Relaxed structures: In4GaP2Sb3

In In4GaP2Sb3, one In atom in 16 (site 1 of 4) was replaced by Al or Zn. All runs used one cell of 40 atoms, in which the atoms and the lattice relaxed.

Al substituting for In (site 1 of 4) in In4GaP2Sb3 (P1), 1 in 16, relaxed in r2SCAN:
40
Lattice="1.6788 -8.7316 -5.932 -1.678 -8.7298 5.9296 -9.7034 -2.1831 -5.9459" pbc="T T T"
P -6.314 -10.899 -9.842
In -6.816 -13.112 -8.543
In -6.835 -8.707 -8.489
P -9.154 -13.078 -7.453
P -9.177 -8.602 -7.367
P -9.169 -4.491 -7.363
In -2.615 -8.715 -6.998
Sb -5.274 -13.109 -6.151
In -9.41 -15.279 -6.068
In -9.427 -10.874 -6.058
Sb -5.28 -8.74 -6.126
Al -9.399 -6.547 -6.058
Sb -0.662 -8.7 -5.001
Ga -5.723 -15.282 -4.696
Ga -5.742 -10.933 -4.694
Ga -5.767 -6.553 -4.703
P -8.062 -6.55 -4.044
P -7.971 -15.28 -3.927
P -7.989 -10.931 -3.916
In -1.144 -10.94 -3.433
In -1.178 -6.507 -3.358
Sb -3.904 -15.272 -2.76
Sb -3.901 -10.929 -2.773
Sb -3.948 -6.553 -2.744
Sb -3.918 -2.173 -2.739
In -8.506 -13.118 -2.557
In -8.504 -8.719 -2.617
P -10.84 -8.75 -1.525
In -4.317 -13.092 -1.086
In -4.299 -8.754 -1.081
In -4.278 -4.362 -1.064
Sb -6.965 -13.086 -0.184
Sb -6.968 -8.727 -0.225
In -11.104 -10.949 -0.125
Sb -2.214 -4.365 0.837
Sb -2.34 -13.095 0.881
Sb -2.344 -8.756 0.918
Ga -7.422 -10.891 1.249
In -2.832 -6.522 2.497
In -2.836 -10.947 2.57

Al substituting for In (site 1 of 4) in In4GaP2Sb3 (P1), 1 in 16, relaxed in PBEsol:
40
Lattice="1.6735 -8.6751 -5.9154 -1.6735 -8.6737 5.9133 -9.662 -2.1694 -5.9257" pbc="T T T"
P -6.29 -10.828 -9.812
In -6.79 -13.027 -8.523
In -6.809 -8.653 -8.469
P -9.113 -12.994 -7.428
P -9.135 -8.553 -7.345
P -9.126 -4.456 -7.341
In -2.603 -8.659 -6.967
In -9.362 -15.18 -6.051
Sb -5.256 -13.026 -6.138
Sb -5.261 -8.685 -6.113
In -9.38 -10.806 -6.041
Al -9.348 -6.505 -6.042
Sb -0.652 -8.642 -4.987
Ga -5.702 -15.185 -4.68
Ga -5.721 -10.864 -4.678
Ga -5.745 -6.512 -4.685
P -8.03 -6.508 -4.024
P -7.943 -15.182 -3.913
P -7.96 -10.861 -3.903
In -1.139 -10.87 -3.415
In -1.173 -6.463 -3.339
Sb -3.886 -15.173 -2.754
Sb -3.882 -10.861 -2.767
Sb -3.929 -6.51 -2.738
Sb -3.9 -2.161 -2.733
In -8.475 -13.033 -2.554
In -8.475 -8.663 -2.614
P -10.794 -8.693 -1.517
In -4.301 -13.008 -1.068
In -4.282 -8.699 -1.066
In -4.262 -4.334 -1.048
Sb -6.942 -13.003 -0.186
Sb -6.944 -8.672 -0.23
In -11.052 -10.876 -0.124
Sb -2.2 -4.336 0.834
Sb -2.324 -13.01 0.879
Sb -2.33 -8.701 0.917
Ga -7.396 -10.821 1.249
In -2.821 -6.477 2.498
In -2.826 -10.876 2.574

Zn substituting for In (site 1 of 4) in In4GaP2Sb3 (P1), 1 in 16, relaxed in r2SCAN:
40
Lattice="1.6829 -8.6863 -5.9596 -1.6961 -8.6695 5.9313 -9.7 -2.1865 -5.9443" pbc="T T T"
P -6.308 -10.863 -9.876
In -6.814 -13.078 -8.578
In -6.861 -8.697 -8.514
P -9.156 -13.018 -7.484
P -9.167 -8.578 -7.388
P -9.161 -4.462 -7.379
In -2.629 -8.697 -7.006
Sb -5.286 -13.037 -6.168
In -9.42 -15.201 -6.09
In -9.418 -10.815 -6.103
Sb -5.287 -8.69 -6.144
Zn -9.338 -6.525 -6.087
Sb -0.652 -8.663 -5.045
Ga -5.752 -15.207 -4.707
Ga -5.757 -10.875 -4.701
Ga -5.788 -6.532 -4.678
P -8.058 -6.52 -4.037
P -7.992 -15.199 -3.934
P -7.998 -10.861 -3.933
In -1.159 -10.914 -3.461
In -1.157 -6.501 -3.351
Sb -3.915 -15.187 -2.784
Sb -3.909 -10.861 -2.783
Sb -3.929 -6.498 -2.758
Sb -3.911 -2.188 -2.742
In -8.552 -13.031 -2.578
In -8.508 -8.653 -2.627
P -10.849 -8.692 -1.533
In -4.34 -13.028 -1.072
In -4.32 -8.694 -1.071
In -4.282 -4.356 -0.995
Sb -6.989 -13.027 -0.201
In -11.105 -10.899 -0.155
Sb -6.983 -8.686 -0.216
Sb -2.162 -4.329 0.808
Sb -2.353 -13.008 0.877
Sb -2.345 -8.68 0.894
Ga -7.443 -10.855 1.256
In -2.852 -6.444 2.49
In -2.841 -10.855 2.585

Zn substituting for In (site 1 of 4) in In4GaP2Sb3 (P1), 1 in 16, relaxed in PBEsol:
40
Lattice="1.6675 -8.6445 -5.9233 -1.6857 -8.6282 5.8943 -9.6459 -2.1792 -5.9132" pbc="T T T"
P -6.286 -10.814 -9.817
In -6.784 -13.018 -8.535
In -6.832 -8.659 -8.47
P -9.11 -12.956 -7.44
P -9.122 -8.532 -7.339
P -9.114 -4.45 -7.33
In -2.614 -8.657 -6.966
In -9.366 -15.13 -6.06
Sb -5.264 -12.98 -6.14
In -9.365 -10.764 -6.072
Sb -5.264 -8.652 -6.115
Zn -9.276 -6.495 -6.06
Sb -0.65 -8.62 -5.01
Ga -5.724 -15.139 -4.684
Ga -5.728 -10.827 -4.679
Ga -5.759 -6.505 -4.651
P -8.027 -6.492 -4.022
P -7.957 -15.129 -3.912
P -7.963 -10.812 -3.911
In -1.155 -10.864 -3.441
In -1.154 -6.466 -3.329
Sb -3.895 -15.116 -2.771
Sb -3.889 -10.813 -2.771
Sb -3.909 -6.466 -2.742
Sb -3.89 -2.184 -2.727
In -8.511 -12.971 -2.572
In -8.466 -8.614 -2.62
P -10.79 -8.654 -1.527
In -4.318 -12.967 -1.067
In -4.292 -8.655 -1.067
In -4.253 -4.336 -0.983
Sb -6.958 -12.97 -0.208
In -11.039 -10.85 -0.162
Sb -6.947 -8.65 -0.225
Sb -2.13 -4.307 0.798
Sb -2.34 -12.945 0.871
Sb -2.331 -8.638 0.893
Ga -7.402 -10.806 1.243
In -2.834 -6.406 2.472
In -2.826 -10.802 2.572
